Relaxed structures: In3GaSe4

One point defect at a time was put into In3GaSe4: Ga vacancy (site 2 of 2); In-on-Ga antisite (site 2 of 2). The perfect cell has 48 atoms. Its lattice was held, and the atoms relaxed.

In3GaSe4 (P3m1), relaxed in PBE+D3(BJ) (GPAW):
{"group": "P3m1", "cell": {"a": 3.959, "c": 32.823}, "sites": [["Ga", "1a", 0, 0, 0.795], ["Ga", "1c", "2/3", "1/3", 0.0391], ["In", "1a", 0, 0, 0.2044], ["In", "1a", 0, 0, 0.2891], ["In", "1a", 0, 0, 0.7152], ["In", "1c", "2/3", "1/3", 0.4599], ["In", "1c", "2/3", "1/3", 0.5445], ["In", "1c", "2/3", "1/3", 0.9594], ["Se", "1b", "1/3", "2/3", 0.0728], ["Se", "1b", "1/3", "2/3", 0.4195], ["Se", "1b", "1/3", "2/3", 0.5848], ["Se", "1b", "1/3", "2/3", 0.9192], ["Se", "1c", "2/3", "1/3", 0.1641], ["Se", "1c", "2/3", "1/3", 0.3293], ["Se", "1c", "2/3", "1/3", 0.675], ["Se", "1c", "2/3", "1/3", 0.8286]]}

A neutral Ga vacancy (site 2 of 2) in In3GaSe4 (P3m1), 48-atom cell, spin-polarized, relaxed in PBE+D3(BJ) (GPAW):
{"group": "P31m", "cell": {"a": 6.857, "c": 32.823}, "sites": [["Ga", "2b", "1/3", "2/3", 0.0374], ["Ga", "3c", 0, 0.6658, 0.8017], ["In", "1a", 0, 0, 0.4589], ["In", "1a", 0, 0, 0.544], ["In", "1a", 0, 0, 0.997], ["In", "2b", "1/3", "2/3", 0.4589], ["In", "2b", "1/3", "2/3", 0.544], ["In", "2b", "1/3", "2/3", 0.9563], ["In", "3c", 0, 0.6651, 0.7216], ["In", "3c", 0, 0.666, 0.2811], ["In", "3c", 0, 0.6666, 0.1961], ["Se", "1a", 0, 0, 0.1557], ["Se", "1a", 0, 0, 0.3215], ["Se", "1a", 0, 0, 0.6817], ["Se", "1a", 0, 0, 0.8349], ["Se", "2b", "1/3", "2/3", 0.1554], ["Se", "2b", "1/3", "2/3", 0.3218], ["Se", "2b", "1/3", "2/3", 0.6809], ["Se", "2b", "1/3", "2/3", 0.836], ["Se", "3c", 0, 0.2827, 0.932], ["Se", "3c", 0, 0.3088, 0.0598], ["Se", "3c", 0, 0.3333, 0.5846], ["Se", "3c", 0, 0.3333, 0.4184]]}

A neutral In-on-Ga antisite (site 2 of 2) in In3GaSe4 (P3m1), 48-atom cell, relaxed in PBE+D3(BJ) (GPAW):
{"group": "P31m", "cell": {"a": 6.857, "c": 32.823}, "sites": [["Ga", "2b", "1/3", "2/3", 0.0393], ["Ga", "3c", 0, 0.6668, 0.7942], ["In", "1a", 0, 0, 0.0392], ["In", "1a", 0, 0, 0.46], ["In", "1a", 0, 0, 0.5446], ["In", "1a", 0, 0, 0.955], ["In", "2b", "1/3", "2/3", 0.46], ["In", "2b", "1/3", "2/3", 0.5446], ["In", "2b", "1/3", "2/3", 0.9593], ["In", "3c", 0, 0.6669, 0.7145], ["In", "3c", 0, 0.6676, 0.29], ["In", "3c", 0, 0.6677, 0.2054], ["Se", "1a", 0, 0, 0.1646], ["Se", "1a", 0, 0, 0.3305], ["Se", "1a", 0, 0, 0.6743], ["Se", "1a", 0, 0, 0.8279], ["Se", "2b", "1/3", "2/3", 0.1654], ["Se", "2b", "1/3", "2/3", 0.33], ["Se", "2b", "1/3", "2/3", 0.6744], ["Se", "2b", "1/3", "2/3", 0.8278], ["Se", "3c", 0, 0.3333, 0.5848], ["Se", "3c", 0, 0.3334, 0.4197], ["Se", "3c", 0, 0.3395, 0.9177], ["Se", "3c", 0, 0.3524, 0.0748]]}
